CaPbTl2Se2Cl2 (R3m)

CaPbTl2Se2Cl2 was modelled from CaTlSeBr (R3m) by making a 1 + 1 superlattice of Ca and Pb (0001) planes (on the ordered crystal's own axes), then replacing Br by Cl.

VASP relaxed the cell in r2SCAN+rVV10, with PBE PAW potentials (Cl, Ca_sv, Se, Tl_d, Pb_d), a 450 eV cutoff, Gaussian smearing of 0.02 eV. That geometry also served for the hybrid HSE06 (VASP). A copy was also relaxed with rev-vdW-DF2 (VASP).

Computing times, on virtual CPUs of a shared Intel Xeon server
Method | k-points | One run
r2SCAN+rVV10 (VASP) | 7×7×7 | 3.3 min on 6 CPUs
rev-vdW-DF2 (VASP) | 7×7×7 | 2.3 min on 8 CPUs
r2SCAN+rVV10 (VASP, second run) | 7×7×7 | 11 min on 2 CPUs
mTASK (VASP) | 7×7×7 | 47 min on 1 CPU
HSE06 (VASP) | 4×4×4 | 10 min on 16 CPUs
One run is the wall time to compute the 8-atom cell from scratch, at fixed geometry with those k-points, plus any analysis of its bands, orbitals and charges, which differs between methods.

Spin-orbit coupling is left out of the properties listed below, though the crystal holds Pb and Tl.

The crystal is trigonal (R3m). Its primitive cell in extended XYZ format, in Å:
8
Lattice="0 2.1168 -3.6664 0 4.2336 0 15.5113 -2.1168 -1.2221" pbc="T T T"
Pb 4.374 2.117 -3.666
Ca 12.134 0 -2.444
Se 6.101 2.117 -1.222
Se 13.683 2.117 -3.666
Cl 2.662 4.234 -2.444
Cl 10.616 2.117 -1.222
Tl 0.107 2.117 -3.666
Tl 7.999 0 -2.444

Property | Method and value
Band gap (eV) | r2SCAN+rVV10 gives 1.44, HSE06 gives 1.77, rev-vdW-DF2 gives 1.17
Formation energy (eV/atom) | r2SCAN+rVV10 gives −1.315, rev-vdW-DF2 gives −1.197
Volume per atom (Å³) | r2SCAN+rVV10 gives 30.10, rev-vdW-DF2 gives 30.44
Harmonic-mean electron mass (m_e) | r2SCAN+rVV10 gives 0.529
Harmonic-mean hole mass (m_e) | r2SCAN+rVV10 gives 0.46

In r2SCAN+rVV10 the gap is indirect; the conduction edge is mainly Tl p and Pb p. mTASK in the program VASP disagrees on the band gap, giving 2.68 eV.